BaNi2As4 (Fddd)

The starting structure is that of BaCu2P4 (Fddd), with Cu replaced by Ni, and P replaced by As.

Method
VASP relaxed the atoms and the lattice in PBE, with PBE PAW potentials (Ni_pv, As, Ba_sv_GW), a 520 eV cutoff, Gaussian smearing of 0.1 eV and 5×5×5 k-points along the computed cell's own vectors. The spins are collinear and spin–orbit coupling is left out, so no moment has an orbital part. An atom's moment is the part within a sphere round it, so the atoms' moments needn't add up to the cell's.

Computing times, on virtual CPUs of a shared Intel Xeon server
Method | k-points | Work | Runs | Total CPU time
PBE (VASP) | 5×5×5 | 1 cell of 14 atoms, relaxed | 6 | 4 h
A total includes any relaxation, mostly from another method's geometry, and further runs for band edges, spin states, other properties or references, whose cells and meshes can differ.

The PBE formation energy is against the pure elements, each relaxed by the same method, and has no fitted corrections. In a test on known compounds, such values lay typically 0.05 eV per atom from measured enthalpies, and over 0.18 in one case of ten. It doesn't show whether the crystal is stable against other compounds.

Structure
The crystal is orthorhombic (Fddd). Its 14-atom cell in fractional coordinates:
a, b, c = 5.72, 5.895, 10.584 Å; α, β, γ = 82.47°, 105.68°, 119.02°
Ni 0.6292 0.5 0.2583
Ni 0.1208 0 0.2417
Ni 0.8708 0.5 0.7417
Ni 0.8792 0 0.7583
As 0.1827 0.3782 0.8782
As 0.6955 0.6218 0.8782
As 0.8236 0.8782 0.3782
As 0.9264 0.6218 0.1218
As 0.5545 0.1218 0.3782
As 0.0545 0.8782 0.6218
As 0.1955 0.3782 0.1218
As 0.5673 0.1218 0.6218
Ba 0.5 0 0
Ba 0.25 0.5 0.5

Spin moments in μB, in the same order of atoms:
PBE: 0.00 0.00 0.00 0.00 0.00 0.00 0.00 0.00 0.00 0.00 0.00 0.00 0.00 0.00

Results
Property | Method and value
Net spin moment of the 14-atom cell | PBE gives 0.00 μB
Formation energy | PBE gives −0.499 eV/atom
Volume | PBE gives 21.46 Å³ per atom

In PBE the state given has no atom with a moment of 0.1 μB or more, and no gap or one of under 0.1 eV. Its spins started with sizes of 1.5 μB on Ni. The crystal was first relaxed from a start with parallel spins, and two other patterns of signs were then tried at that geometry. Both ended with much the same moments as the first. An order that wasn't tried may lie lower. The relaxation kept the symmetry of the atoms and their starting spins. Any distortions of under 0.02 Å were then averaged out.